Relaxed structures: MgCN2

Films of MgCN2 with (11-20) faces were cut to different thicknesses. Each has the bulk's composition, and bare surfaces. The in-plane lattice was held at the bulk's, and all atoms relaxed.

The (11-20) surface of MgCN2 (R-3m), 4.9 Å film, relaxed in HSE06:
12
Lattice="5.0636 -0.0143 0 -2.104 5.2687 0 0 0 16.2614" pbc="T T F"
C 2.532 -0.007 6.458
N 3.548 0.671 6.484
N -0.588 4.583 6.484
Mg -1.052 2.634 6.671
Mg 0 0 8.131
N 0.395 2.084 8.131
C 1.48 2.627 8.131
N 2.564 3.17 8.131
Mg -1.052 2.634 9.591
C 2.532 -0.007 9.803
N 3.548 0.671 9.777
N -0.588 4.583 9.777

The (11-20) surface of MgCN2 (R-3m), 4.9 Å film, relaxed in PBEsol:
12
Lattice="5.0773 0 0 -2.0949 5.2461 0 0 0 16.2614" pbc="T T F"
C 2.539 0 6.474
N 3.572 0.67 6.496
N -0.59 4.576 6.496
Mg -1.047 2.623 6.67
Mg 0 0 8.131
N 0.396 2.081 8.131
C 1.491 2.623 8.131
N 2.587 3.165 8.131
Mg -1.047 2.623 9.591
C 2.539 0 9.788
N 3.572 0.67 9.766
N -0.59 4.576 9.766

The (11-20) surface of MgCN2 (R-3m), 4.9 Å film, relaxed in r2SCAN:
12
Lattice="5.0716 -0.0039 0 -2.0966 5.2503 0 0 0 16.2614" pbc="T T F"
C 2.536 -0.002 6.469
N 3.562 0.669 6.493
N -0.587 4.577 6.493
Mg -1.048 2.625 6.671
Mg 0 0 8.131
N 0.399 2.081 8.131
C 1.488 2.623 8.131
N 2.576 3.165 8.131
Mg -1.048 2.625 9.59
C 2.536 -0.002 9.792
N 3.562 0.669 9.768
N -0.587 4.577 9.768

The (11-20) surface of MgCN2 (R-3m), 6.5 Å film, relaxed in HSE06:
16
Lattice="5.0636 -0.0143 0 -2.104 5.2687 0 0 0 17.8921" pbc="T T F"
C 2.532 -0.007 6.43
N 3.549 0.669 6.453
N -0.59 4.586 6.453
Mg -1.052 2.634 6.787
Mg 0 0 7.889
N 0.395 2.077 8.162
C 1.48 2.627 8.156
N 2.564 3.177 8.162
C 2.532 -0.007 9.736
N 3.616 0.543 9.73
N -0.657 4.712 9.73
Mg -1.052 2.634 10.003
Mg 0 0 11.105
N 0.462 1.952 11.439
N 2.497 3.303 11.439
C 1.48 2.627 11.463

The (11-20) surface of MgCN2 (R-3m), 6.5 Å film, relaxed in PBEsol:
16
Lattice="5.0773 0 0 -2.0949 5.2461 0 0 0 17.8921" pbc="T T F"
C 2.539 0 6.448
N 3.571 0.671 6.468
N -0.588 4.575 6.468
Mg -1.047 2.623 6.787
Mg 0 0 7.917
N 0.391 2.082 8.181
C 1.491 2.623 8.175
N 2.591 3.164 8.181
C 2.539 0 9.717
N 3.639 0.541 9.711
N -0.656 4.705 9.711
Mg -1.047 2.623 9.975
Mg 0 0 11.105
N 0.459 1.952 11.424
C 1.491 2.623 11.444
N 2.523 3.294 11.424

The (11-20) surface of MgCN2 (R-3m), 6.5 Å film, relaxed in r2SCAN:
16
Lattice="5.0716 -0.0039 0 -2.0966 5.2503 0 0 0 17.8921" pbc="T T F"
C 2.536 -0.002 6.445
N 3.561 0.668 6.467
N -0.586 4.578 6.467
Mg -1.048 2.625 6.787
Mg 0 0 7.912
N 0.395 2.081 8.174
C 1.488 2.623 8.167
N 2.58 3.165 8.174
C 2.536 -0.002 9.725
N 3.629 0.54 9.718
N -0.653 4.706 9.718
Mg -1.048 2.625 9.98
Mg 0 0 11.105
N 0.462 1.953 11.425
C 1.488 2.623 11.447
N 2.513 3.294 11.425

The (11-20) surface of MgCN2 (R-3m), 8.2 Å film, relaxed in HSE06:
20
Lattice="5.0636 -0.0143 0 -2.104 5.2687 0 0 0 19.5228" pbc="T T F"
C 2.532 -0.007 6.447
N 3.556 0.659 6.472
N -0.596 4.595 6.472
Mg -1.052 2.634 6.71
Mg 0 0 8.018
N 0.376 2.12 8.14
C 1.48 2.627 8.136
N 2.583 3.135 8.14
C 2.532 -0.007 9.761
N 3.653 0.478 9.761
Mg -1.052 2.634 9.761
N -0.693 4.776 9.761
N 0.376 2.12 11.383
C 1.48 2.627 11.387
N 2.583 3.135 11.383
Mg 0 0 11.504
Mg -1.052 2.634 12.813
C 2.532 -0.007 13.076
N 3.556 0.659 13.051
N -0.596 4.595 13.051

The (11-20) surface of MgCN2 (R-3m), 8.2 Å film, relaxed in PBEsol:
20
Lattice="5.0773 0 0 -2.0949 5.2461 0 0 0 19.5228" pbc="T T F"
C 2.539 0 6.468
N 3.578 0.662 6.489
N -0.595 4.584 6.489
Mg -1.047 2.623 6.716
Mg 0 0 8.032
C 1.491 2.623 8.149
N 0.377 2.115 8.152
N 2.606 3.131 8.152
C 2.539 0 9.761
N 3.672 0.482 9.761
Mg -1.047 2.623 9.761
N -0.69 4.764 9.761
N 0.377 2.115 11.371
C 1.491 2.623 11.374
N 2.606 3.131 11.371
Mg 0 0 11.49
Mg -1.047 2.623 12.807
N 3.578 0.662 13.033
N -0.595 4.584 13.033
C 2.539 0 13.054

The (11-20) surface of MgCN2 (R-3m), 8.2 Å film, relaxed in r2SCAN:
20
Lattice="5.0716 -0.0039 0 -2.0966 5.2503 0 0 0 19.5228" pbc="T T F"
C 2.536 -0.002 6.463
N 3.568 0.659 6.487
N -0.593 4.588 6.487
Mg -1.048 2.625 6.716
Mg 0 0 8.029
N 0.38 2.116 8.148
C 1.488 2.623 8.145
N 2.596 3.13 8.148
C 2.536 -0.002 9.761
N 3.662 0.481 9.761
Mg -1.048 2.625 9.761
N -0.687 4.765 9.761
N 0.38 2.116 11.374
C 1.488 2.623 11.378
N 2.596 3.13 11.374
Mg 0 0 11.494
Mg -1.048 2.625 12.807
N 3.568 0.659 13.036
N -0.593 4.588 13.036
C 2.536 -0.002 13.059

The (11-20) surface of MgCN2 (R-3m), 9.8 Å film, relaxed in HSE06:
24
Lattice="5.0636 -0.0143 0 -2.104 5.2687 0 0 0 21.1535" pbc="T T F"
C 2.532 -0.007 6.437
N 3.555 0.661 6.461
N -0.595 4.594 6.461
Mg -1.052 2.634 6.736
Mg 0 0 7.968
C 1.48 2.627 8.15
N 0.378 2.115 8.155
N 2.582 3.139 8.155
C 2.532 -0.007 9.731
N 3.655 0.468 9.729
N -0.696 4.787 9.729
Mg -1.052 2.634 9.843
Mg 0 0 11.31
N 0.356 2.153 11.424
C 1.48 2.627 11.423
N 2.603 3.102 11.424
C 2.532 -0.007 13.004
N 3.634 0.505 12.999
N -0.674 4.75 12.999
Mg -1.052 2.634 13.185
Mg 0 0 14.417
N 0.457 1.959 14.693
C 1.48 2.627 14.717
N 2.503 3.295 14.693

The (11-20) surface of MgCN2 (R-3m), 9.8 Å film, relaxed in PBEsol:
24
Lattice="5.0773 0 0 -2.0949 5.2461 0 0 0 21.1535" pbc="T T F"
C 2.539 0 6.461
N 3.576 0.664 6.481
N -0.594 4.582 6.481
Mg -1.047 2.623 6.746
Mg 0 0 7.989
N 0.378 2.112 8.173
C 1.491 2.623 8.169
N 2.605 3.134 8.173
C 2.539 0 9.732
N 3.674 0.474 9.729
N -0.691 4.772 9.729
Mg -1.047 2.623 9.842
Mg 0 0 11.311
N 0.356 2.149 11.424
C 1.491 2.623 11.422
N 2.626 3.097 11.424
C 2.539 0 12.985
N 3.652 0.511 12.98
N -0.67 4.735 12.98
Mg -1.047 2.623 13.164
Mg 0 0 14.407
N 0.454 1.959 14.672
C 1.491 2.623 14.693
N 2.529 3.287 14.672

The (11-20) surface of MgCN2 (R-3m), 9.8 Å film, relaxed in r2SCAN:
24
Lattice="5.0716 -0.0039 0 -2.0966 5.2503 0 0 0 21.1535" pbc="T T F"
C 2.536 -0.002 6.456
N 3.567 0.661 6.478
N -0.592 4.585 6.478
Mg -1.048 2.625 6.744
Mg 0 0 7.985
N 0.38 2.113 8.167
C 1.488 2.623 8.162
N 2.595 3.133 8.167
C 2.536 -0.002 9.734
N 3.664 0.471 9.731
N -0.689 4.775 9.731
Mg -1.048 2.625 9.841
Mg 0 0 11.312
N 0.359 2.15 11.422
C 1.488 2.623 11.42
N 2.616 3.097 11.422
C 2.536 -0.002 12.992
N 3.643 0.508 12.987
N -0.668 4.738 12.987
Mg -1.048 2.625 13.169
Mg 0 0 14.409
N 0.456 1.96 14.675
C 1.488 2.623 14.697
N 2.519 3.286 14.675
